Relaxed structures: WMo3Se4Te4

In WMo3Se4Te4, every Mo atom was replaced by Zr, Nb or Ta. Each began in the structure of WMo3Se4Te4, and the atoms and the lattice relaxed within its symmetry.

WMo3Se4Te4 (P3m1), relaxed in r2SCAN+rVV10 (our DFT code):
{"group": "P3m1", "cell": {"a": 3.415, "c": 27.366}, "sites": [["Mo", "1a", 0, 0, 0.4876], ["Mo", "1b", "1/3", "2/3", 0.2381], ["Mo", "1b", "1/3", "2/3", 0.7516], ["Se", "1a", 0, 0, 0.1789], ["Se", "1a", 0, 0, 0.2974], ["Se", "1b", "1/3", "2/3", 0.0614], ["Se", "1b", "1/3", "2/3", 0.9425], ["Te", "1a", 0, 0, 0.6843], ["Te", "1a", 0, 0, 0.819], ["Te", "1b", "1/3", "2/3", 0.4202], ["Te", "1b", "1/3", "2/3", 0.5549], ["W", "1a", 0, 0, 0.002]]}

WMo3Se4Te4 (P3m1), relaxed in LDA (GPAW):
{"group": "P3m1", "cell": {"a": 3.35, "c": 26.53}, "sites": [["Mo", "1a", 0, 0, 0.4879], ["Mo", "1b", "1/3", "2/3", 0.2387], ["Mo", "1b", "1/3", "2/3", 0.7511], ["Se", "1a", 0, 0, 0.1777], ["Se", "1a", 0, 0, 0.2998], ["Se", "1b", "1/3", "2/3", 0.063], ["Se", "1b", "1/3", "2/3", 0.9403], ["Te", "1a", 0, 0, 0.6818], ["Te", "1a", 0, 0, 0.8203], ["Te", "1b", "1/3", "2/3", 0.4186], ["Te", "1b", "1/3", "2/3", 0.5571], ["W", "1a", 0, 0, 0.0017]]}

WMo3Se4Te4 (P3m1), relaxed in SCAN+rVV10 (VASP):
{"group": "P3m1", "cell": {"a": 3.391, "c": 27.555}, "sites": [["Mo", "1a", 0, 0, 0.4878], ["Mo", "1b", "1/3", "2/3", 0.2365], ["Mo", "1b", "1/3", "2/3", 0.7518], ["Se", "1a", 0, 0, 0.1776], ["Se", "1a", 0, 0, 0.2956], ["Se", "1b", "1/3", "2/3", 0.0621], ["Se", "1b", "1/3", "2/3", 0.9441], ["Te", "1a", 0, 0, 0.6849], ["Te", "1a", 0, 0, 0.8187], ["Te", "1b", "1/3", "2/3", 0.4209], ["Te", "1b", "1/3", "2/3", 0.5547], ["W", "1a", 0, 0, 0.0031]]}

WZr3Se4Te4 (P3m1), relaxed in rVV10 (our DFT code):
{"group": "P3m1", "cell": {"a": 3.715, "c": 27.426}, "sites": [["Se", "1a", 0, 0, 0.1728], ["Se", "1a", 0, 0, 0.2971], ["Se", "1b", "1/3", "2/3", 0.0606], ["Se", "1b", "1/3", "2/3", 0.9451], ["Te", "1a", 0, 0, 0.6828], ["Te", "1a", 0, 0, 0.8263], ["Te", "1b", "1/3", "2/3", 0.4152], ["Te", "1b", "1/3", "2/3", 0.5589], ["W", "1a", 0, 0, 0.0028], ["Zr", "1a", 0, 0, 0.4868], ["Zr", "1b", "1/3", "2/3", 0.235], ["Zr", "1b", "1/3", "2/3", 0.7545]]}

WZr3Se4Te4 (P3m1), relaxed in SCAN+rVV10 (VASP):
{"group": "P3m1", "cell": {"a": 3.661, "c": 27.536}, "sites": [["Se", "1a", 0, 0, 0.1748], ["Se", "1a", 0, 0, 0.297], ["Se", "1b", "1/3", "2/3", 0.0591], ["Se", "1b", "1/3", "2/3", 0.9467], ["Te", "1a", 0, 0, 0.6833], ["Te", "1a", 0, 0, 0.8244], ["Te", "1b", "1/3", "2/3", 0.4162], ["Te", "1b", "1/3", "2/3", 0.5573], ["W", "1a", 0, 0, 0.0029], ["Zr", "1a", 0, 0, 0.4865], ["Zr", "1b", "1/3", "2/3", 0.2359], ["Zr", "1b", "1/3", "2/3", 0.7538]]}

WNb3Se4Te4 (P3m1), relaxed in r2SCAN+rVV10 (our DFT code) (doubtful):
{"group": "P3m1", "cell": {"a": 3.51, "c": 27.252}, "sites": [["Nb", "1a", 0, 0, 0.4881], ["Nb", "1b", "1/3", "2/3", 0.2374], ["Nb", "1b", "1/3", "2/3", 0.7515], ["Se", "1a", 0, 0, 0.1769], ["Se", "1a", 0, 0, 0.2978], ["Se", "1b", "1/3", "2/3", 0.0609], ["Se", "1b", "1/3", "2/3", 0.9438], ["Te", "1a", 0, 0, 0.6821], ["Te", "1a", 0, 0, 0.8212], ["Te", "1b", "1/3", "2/3", 0.4183], ["Te", "1b", "1/3", "2/3", 0.5576], ["W", "1a", 0, 0, 0.0023]]}

WNb3Se4Te4 (P3m1), relaxed in rVV10 (our DFT code):
{"group": "P3m1", "cell": {"a": 3.554, "c": 27.401}, "sites": [["Nb", "1a", 0, 0, 0.4875], ["Nb", "1b", "1/3", "2/3", 0.2371], ["Nb", "1b", "1/3", "2/3", 0.7519], ["Se", "1a", 0, 0, 0.1759], ["Se", "1a", 0, 0, 0.2982], ["Se", "1b", "1/3", "2/3", 0.0621], ["Se", "1b", "1/3", "2/3", 0.9433], ["Te", "1a", 0, 0, 0.6816], ["Te", "1a", 0, 0, 0.8226], ["Te", "1b", "1/3", "2/3", 0.4168], ["Te", "1b", "1/3", "2/3", 0.558], ["W", "1a", 0, 0, 0.0027]]}

WNb3Se4Te4 (P3m1), relaxed in SCAN+rVV10 (VASP):
{"group": "P3m1", "cell": {"a": 3.474, "c": 27.42}, "sites": [["Nb", "1a", 0, 0, 0.4877], ["Nb", "1b", "1/3", "2/3", 0.2373], ["Nb", "1b", "1/3", "2/3", 0.7512], ["Se", "1a", 0, 0, 0.1769], ["Se", "1a", 0, 0, 0.2976], ["Se", "1b", "1/3", "2/3", 0.0615], ["Se", "1b", "1/3", "2/3", 0.9448], ["Te", "1a", 0, 0, 0.6817], ["Te", "1a", 0, 0, 0.821], ["Te", "1b", "1/3", "2/3", 0.4178], ["Te", "1b", "1/3", "2/3", 0.5572], ["W", "1a", 0, 0, 0.0032]]}

WTa3Se4Te4 (P3m1), relaxed in r2SCAN+rVV10 (our DFT code):
{"group": "P3m1", "cell": {"a": 3.513, "c": 27.212}, "sites": [["Se", "1a", 0, 0, 0.1773], ["Se", "1a", 0, 0, 0.2978], ["Se", "1b", "1/3", "2/3", 0.0603], ["Se", "1b", "1/3", "2/3", 0.943], ["Ta", "1a", 0, 0, 0.4886], ["Ta", "1b", "1/3", "2/3", 0.2375], ["Ta", "1b", "1/3", "2/3", 0.7516], ["Te", "1a", 0, 0, 0.6826], ["Te", "1a", 0, 0, 0.8208], ["Te", "1b", "1/3", "2/3", 0.4193], ["Te", "1b", "1/3", "2/3", 0.5576], ["W", "1a", 0, 0, 0.0016]]}

WTa3Se4Te4 (P3m1), relaxed in rVV10 (our DFT code):
{"group": "P3m1", "cell": {"a": 3.56, "c": 27.363}, "sites": [["Se", "1a", 0, 0, 0.1761], ["Se", "1a", 0, 0, 0.2983], ["Se", "1b", "1/3", "2/3", 0.0615], ["Se", "1b", "1/3", "2/3", 0.9426], ["Ta", "1a", 0, 0, 0.488], ["Ta", "1b", "1/3", "2/3", 0.2372], ["Ta", "1b", "1/3", "2/3", 0.752], ["Te", "1a", 0, 0, 0.6821], ["Te", "1a", 0, 0, 0.8222], ["Te", "1b", "1/3", "2/3", 0.4178], ["Te", "1b", "1/3", "2/3", 0.5581], ["W", "1a", 0, 0, 0.002]]}

WTa3Se4Te4 (P3m1), relaxed in LDA (GPAW):
{"group": "P3m1", "cell": {"a": 3.421, "c": 26.489}, "sites": [["Se", "1a", 0, 0, 0.1756], ["Se", "1a", 0, 0, 0.3002], ["Se", "1b", "1/3", "2/3", 0.0625], ["Se", "1b", "1/3", "2/3", 0.9415], ["Ta", "1a", 0, 0, 0.4888], ["Ta", "1b", "1/3", "2/3", 0.2379], ["Ta", "1b", "1/3", "2/3", 0.7506], ["Te", "1a", 0, 0, 0.6788], ["Te", "1a", 0, 0, 0.8227], ["Te", "1b", "1/3", "2/3", 0.4166], ["Te", "1b", "1/3", "2/3", 0.5607], ["W", "1a", 0, 0, 0.002]]}

WTa3Se4Te4 (P3m1), relaxed in SCAN+rVV10 (VASP):
{"group": "P3m1", "cell": {"a": 3.476, "c": 27.392}, "sites": [["Se", "1a", 0, 0, 0.179], ["Se", "1a", 0, 0, 0.2991], ["Se", "1b", "1/3", "2/3", 0.0589], ["Se", "1b", "1/3", "2/3", 0.9421], ["Ta", "1a", 0, 0, 0.4897], ["Ta", "1b", "1/3", "2/3", 0.2391], ["Ta", "1b", "1/3", "2/3", 0.7501], ["Te", "1a", 0, 0, 0.6813], ["Te", "1a", 0, 0, 0.8193], ["Te", "1b", "1/3", "2/3", 0.4204], ["Te", "1b", "1/3", "2/3", 0.5586], ["W", "1a", 0, 0, 0.0004]]}

WZr3Se4Te4 (P3m1), held on the lattice of WMo3Se4Te4, relaxed in r2SCAN+rVV10 (our DFT code):
{"group": "P3m1", "cell": {"a": 3.415, "c": 27.368}, "sites": [["Se", "1a", 0, 0, 0.1698], ["Se", "1a", 0, 0, 0.2974], ["Se", "1b", "1/3", "2/3", 0.0633], ["Se", "1b", "1/3", "2/3", 0.9452], ["Te", "1a", 0, 0, 0.6784], ["Te", "1a", 0, 0, 0.8321], ["Te", "1b", "1/3", "2/3", 0.409], ["Te", "1b", "1/3", "2/3", 0.5633], ["W", "1a", 0, 0, 0.0042], ["Zr", "1a", 0, 0, 0.4867], ["Zr", "1b", "1/3", "2/3", 0.2335], ["Zr", "1b", "1/3", "2/3", 0.7549]]}

WZr3Se4Te4 (P3m1), held on the lattice of WMo3Se4Te4, relaxed in rVV10 (our DFT code):
{"group": "P3m1", "cell": {"a": 3.471, "c": 27.44}, "sites": [["Se", "1a", 0, 0, 0.1692], ["Se", "1a", 0, 0, 0.298], ["Se", "1b", "1/3", "2/3", 0.0645], ["Se", "1b", "1/3", "2/3", 0.9447], ["Te", "1a", 0, 0, 0.6781], ["Te", "1a", 0, 0, 0.833], ["Te", "1b", "1/3", "2/3", 0.4079], ["Te", "1b", "1/3", "2/3", 0.5632], ["W", "1a", 0, 0, 0.0046], ["Zr", "1a", 0, 0, 0.486], ["Zr", "1b", "1/3", "2/3", 0.2334], ["Zr", "1b", "1/3", "2/3", 0.7553]]}

WZr3Se4Te4 (P3m1), held on the lattice of WMo3Se4Te4, relaxed in SCAN+rVV10 (VASP):
{"group": "P3m1", "cell": {"a": 3.391, "c": 27.545}, "sites": [["Se", "1a", 0, 0, 0.1693], ["Se", "1a", 0, 0, 0.2967], ["Se", "1b", "1/3", "2/3", 0.0628], ["Se", "1b", "1/3", "2/3", 0.9455], ["Te", "1a", 0, 0, 0.6789], ["Te", "1a", 0, 0, 0.8346], ["Te", "1b", "1/3", "2/3", 0.4074], ["Te", "1b", "1/3", "2/3", 0.5635], ["W", "1a", 0, 0, 0.004], ["Zr", "1a", 0, 0, 0.4857], ["Zr", "1b", "1/3", "2/3", 0.2328], ["Zr", "1b", "1/3", "2/3", 0.7567]]}
